Relaxed structures: Au3In3N2Bi2

In Au3In3N2Bi2, every Bi atom was replaced by P, As or Sb. Each began in the structure of Au3In3N2Bi2, and the atoms and the lattice relaxed within its symmetry.

Au3In3N2Sb2 (P4mm), held on the lattice of Au3In3N2Bi2, relaxed in PBEsol (VASP):
{"group": "P4mm", "cell": {"a": 4.372, "c": 10.81}, "sites": [["Au", "1b", 0.5, 0.5, 0.5101], ["Au", "2c", 0, 0.5, 0.7331], ["In", "1b", 0.5, 0.5, 0.9368], ["In", "2c", 0, 0.5, 0.2521], ["N", "1b", 0.5, 0.5, 0.3178], ["N", "1b", 0.5, 0.5, 0.7054], ["Sb", "1a", 0, 0, 0.0578], ["Sb", "1a", 0, 0, 0.5016]]}
